Relaxed structures: TaSe2

Biaxial strain was applied to TaSe2 in the (0001) plane. Positive strain is tensile. The atoms and the rest of the lattice relaxed, so that the only stress is the imposed one.

TaSe2 (P63mc), relaxed in r2SCAN+D3(BJ) (VASP):
{"group": "P6_3mc", "cell": {"a": 3.45, "c": 25.679}, "sites": [["Se", "2a", 0, 0, 0.0657], ["Se", "2a", 0, 0, 0.4364], ["Se", "2b", "1/3", "2/3", 0.6854], ["Se", "2b", "1/3", "2/3", 0.8148], ["Ta", "2b", "1/3", "2/3", 0.0012], ["Ta", "2b", "1/3", "2/3", 0.2501]]}

TaSe2 (P63mc), -0.5% biaxial strain in the (0001) plane, relaxed in r2SCAN+D3(BJ) (VASP):
{"group": "P6_3mc", "cell": {"a": 3.433, "c": 25.711}, "sites": [["Se", "2a", 0, 0, 0.0659], ["Se", "2a", 0, 0, 0.4363], ["Se", "2b", "1/3", "2/3", 0.6852], ["Se", "2b", "1/3", "2/3", 0.8148], ["Ta", "2b", "1/3", "2/3", 0.0013], ["Ta", "2b", "1/3", "2/3", 0.2499]]}

TaSe2 (P63mc), -0.5% biaxial strain in the (0001) plane, relaxed in rev-vdW-DF2 (VASP):
{"group": "P6_3mc", "cell": {"a": 3.431, "c": 25.607}, "sites": [["Se", "2a", 0, 0, 0.0673], ["Se", "2a", 0, 0, 0.4354], ["Se", "2b", "1/3", "2/3", 0.6838], ["Se", "2b", "1/3", "2/3", 0.8157], ["Ta", "2b", "1/3", "2/3", 0.0016], ["Ta", "2b", "1/3", "2/3", 0.2497]]}

TaSe2 (P63mc), +0.5% biaxial strain in the (0001) plane, relaxed in r2SCAN+D3(BJ) (VASP):
{"group": "P6_3mc", "cell": {"a": 3.467, "c": 25.638}, "sites": [["Se", "2a", 0, 0, 0.0656], ["Se", "2a", 0, 0, 0.4365], ["Se", "2b", "1/3", "2/3", 0.6855], ["Se", "2b", "1/3", "2/3", 0.8147], ["Ta", "2b", "1/3", "2/3", 0.0012], ["Ta", "2b", "1/3", "2/3", 0.25]]}

TaSe2 (P63mc), +0.5% biaxial strain in the (0001) plane, relaxed in rev-vdW-DF2 (VASP):
{"group": "P6_3mc", "cell": {"a": 3.465, "c": 25.469}, "sites": [["Se", "2a", 0, 0, 0.0672], ["Se", "2a", 0, 0, 0.4356], ["Se", "2b", "1/3", "2/3", 0.6839], ["Se", "2b", "1/3", "2/3", 0.8156], ["Ta", "2b", "1/3", "2/3", 0.0016], ["Ta", "2b", "1/3", "2/3", 0.2496]]}

TaSe2 (P63mc), +1% biaxial strain in the (0001) plane, relaxed in r2SCAN+D3(BJ) (VASP):
{"group": "P6_3mc", "cell": {"a": 3.485, "c": 25.591}, "sites": [["Se", "2a", 0, 0, 0.0655], ["Se", "2a", 0, 0, 0.4365], ["Se", "2b", "1/3", "2/3", 0.6856], ["Se", "2b", "1/3", "2/3", 0.8146], ["Ta", "2b", "1/3", "2/3", 0.0011], ["Ta", "2b", "1/3", "2/3", 0.2501]]}

TaSe2 (P63mc), +1% biaxial strain in the (0001) plane, relaxed in rev-vdW-DF2 (VASP):
{"group": "P6_3mc", "cell": {"a": 3.483, "c": 25.365}, "sites": [["Se", "2a", 0, 0, 0.0672], ["Se", "2a", 0, 0, 0.4355], ["Se", "2b", "1/3", "2/3", 0.6839], ["Se", "2b", "1/3", "2/3", 0.8157], ["Ta", "2b", "1/3", "2/3", 0.0016], ["Ta", "2b", "1/3", "2/3", 0.2497]]}

TaSe2 (P63mc), +1% biaxial strain in the (0001) plane, other dimensions held, relaxed in r2SCAN+D3(BJ) (VASP):
{"group": "P6_3mc", "cell": {"a": 3.485, "c": 25.68}, "sites": [["Se", "2a", 0, 0, 0.0653], ["Se", "2a", 0, 0, 0.4368], ["Se", "2b", "1/3", "2/3", 0.6858], ["Se", "2b", "1/3", "2/3", 0.8144], ["Ta", "2b", "1/3", "2/3", 0.0012], ["Ta", "2b", "1/3", "2/3", 0.2501]]}

TaSe2 (P63mc), +1% biaxial strain in the (0001) plane, other dimensions held, relaxed in rev-vdW-DF2 (VASP):
{"group": "P6_3mc", "cell": {"a": 3.483, "c": 25.545}, "sites": [["Se", "2a", 0, 0, 0.0668], ["Se", "2a", 0, 0, 0.4359], ["Se", "2b", "1/3", "2/3", 0.6843], ["Se", "2b", "1/3", "2/3", 0.8153], ["Ta", "2b", "1/3", "2/3", 0.0015], ["Ta", "2b", "1/3", "2/3", 0.2497]]}
